Relaxed structures: In3Ga2Al3N8

One point defect at a time was put into In3Ga2Al3N8: N vacancy (site 6 of 8); Al-on-Ga antisite (site 2 of 2). The perfect cell has 48 atoms. Its lattice was held, and the atoms relaxed.

A neutral N vacancy (site 6 of 8) in In3Ga2Al3N8 (P3m1), 48-atom cell, relaxed in r2SCAN (VASP):
{"group": "P31m", "cell": {"a": 5.687, "c": 21.515}, "sites": [["Al", "1a", 0, 0, 0.7629], ["Al", "1a", 0, 0, 0.99], ["Al", "2b", "1/3", "2/3", 0.7617], ["Al", "2b", "1/3", "2/3", 0.99], ["Al", "3c", 0, 0.6661, 0.8759], ["Ga", "1a", 0, 0, 0.2481], ["Ga", "2b", "1/3", "2/3", 0.2491], ["Ga", "3c", 0, 0.6596, 0.3688], ["In", "1a", 0, 0, 0.4823], ["In", "2b", "1/3", "2/3", 0.498], ["In", "3c", 0, 0.6661, 0.118], ["In", "3c", 0, 0.6706, 0.6344], ["N", "1a", 0, 0, 0.1586], ["N", "1a", 0, 0, 0.6768], ["N", "1a", 0, 0, 0.9024], ["N", "2b", "1/3", "2/3", 0.1595], ["N", "2b", "1/3", "2/3", 0.3961], ["N", "2b", "1/3", "2/3", 0.6747], ["N", "2b", "1/3", "2/3", 0.9026], ["N", "3c", 0, 0.6659, 0.7886], ["N", "3c", 0, 0.6666, 0.016], ["N", "3c", 0, 0.669, 0.2778], ["N", "3c", 0, 0.6805, 0.5342]]}

A neutral N vacancy (site 6 of 8) in In3Ga2Al3N8 (P3m1), 48-atom cell, relaxed in PBEsol (VASP):
{"group": "P31m", "cell": {"a": 5.681, "c": 21.484}, "sites": [["Al", "1a", 0, 0, 0.7628], ["Al", "1a", 0, 0, 0.9905], ["Al", "2b", "1/3", "2/3", 0.7615], ["Al", "2b", "1/3", "2/3", 0.9905], ["Al", "3c", 0, 0.666, 0.8761], ["Ga", "1a", 0, 0, 0.2483], ["Ga", "2b", "1/3", "2/3", 0.2493], ["Ga", "3c", 0, 0.6589, 0.3688], ["In", "1a", 0, 0, 0.4818], ["In", "2b", "1/3", "2/3", 0.4978], ["In", "3c", 0, 0.6661, 0.1183], ["In", "3c", 0, 0.6708, 0.6338], ["N", "1a", 0, 0, 0.1589], ["N", "1a", 0, 0, 0.6762], ["N", "1a", 0, 0, 0.9025], ["N", "2b", "1/3", "2/3", 0.1598], ["N", "2b", "1/3", "2/3", 0.3961], ["N", "2b", "1/3", "2/3", 0.674], ["N", "2b", "1/3", "2/3", 0.9027], ["N", "3c", 0, 0.6658, 0.7883], ["N", "3c", 0, 0.6666, 0.0164], ["N", "3c", 0, 0.6691, 0.278], ["N", "3c", 0, 0.681, 0.5338]]}

A neutral Al-on-Ga antisite (site 2 of 2) in In3Ga2Al3N8 (P3m1), 48-atom cell, relaxed in r2SCAN (VASP):
{"group": "P31m", "cell": {"a": 5.687, "c": 21.515}, "sites": [["Al", "1a", 0, 0, 0.247], ["Al", "1a", 0, 0, 0.7636], ["Al", "1a", 0, 0, 0.9901], ["Al", "2b", "1/3", "2/3", 0.7636], ["Al", "2b", "1/3", "2/3", 0.9904], ["Al", "3c", 0, 0.6666, 0.8769], ["Ga", "2b", "1/3", "2/3", 0.247], ["Ga", "3c", 0, 0.6677, 0.3652], ["In", "1a", 0, 0, 0.4958], ["In", "2b", "1/3", "2/3", 0.4952], ["In", "3c", 0, 0.6665, 0.6363], ["In", "3c", 0, 0.6691, 0.1177], ["N", "1a", 0, 0, 0.1601], ["N", "1a", 0, 0, 0.3944], ["N", "1a", 0, 0, 0.6768], ["N", "1a", 0, 0, 0.9028], ["N", "2b", "1/3", "2/3", 0.1572], ["N", "2b", "1/3", "2/3", 0.3935], ["N", "2b", "1/3", "2/3", 0.6769], ["N", "2b", "1/3", "2/3", 0.903], ["N", "3c", 0, 0.6661, 0.5363], ["N", "3c", 0, 0.6666, 0.7895], ["N", "3c", 0, 0.6672, 0.0157], ["N", "3c", 0, 0.6751, 0.2743]]}

A neutral Al-on-Ga antisite (site 2 of 2) in In3Ga2Al3N8 (P3m1), 48-atom cell, relaxed in PBEsol (VASP):
{"group": "P31m", "cell": {"a": 5.681, "c": 21.484}, "sites": [["Al", "1a", 0, 0, 0.2475], ["Al", "1a", 0, 0, 0.7633], ["Al", "1a", 0, 0, 0.9906], ["Al", "2b", "1/3", "2/3", 0.7633], ["Al", "2b", "1/3", "2/3", 0.9908], ["Al", "3c", 0, 0.6666, 0.877], ["Ga", "2b", "1/3", "2/3", 0.2473], ["Ga", "3c", 0, 0.6673, 0.3655], ["In", "1a", 0, 0, 0.4955], ["In", "2b", "1/3", "2/3", 0.4951], ["In", "3c", 0, 0.6666, 0.6358], ["In", "3c", 0, 0.6689, 0.1179], ["N", "1a", 0, 0, 0.1601], ["N", "1a", 0, 0, 0.3942], ["N", "1a", 0, 0, 0.6761], ["N", "1a", 0, 0, 0.9028], ["N", "2b", "1/3", "2/3", 0.1576], ["N", "2b", "1/3", "2/3", 0.3936], ["N", "2b", "1/3", "2/3", 0.6762], ["N", "2b", "1/3", "2/3", 0.903], ["N", "3c", 0, 0.6662, 0.536], ["N", "3c", 0, 0.6666, 0.7892], ["N", "3c", 0, 0.6672, 0.0161], ["N", "3c", 0, 0.6737, 0.2746]]}
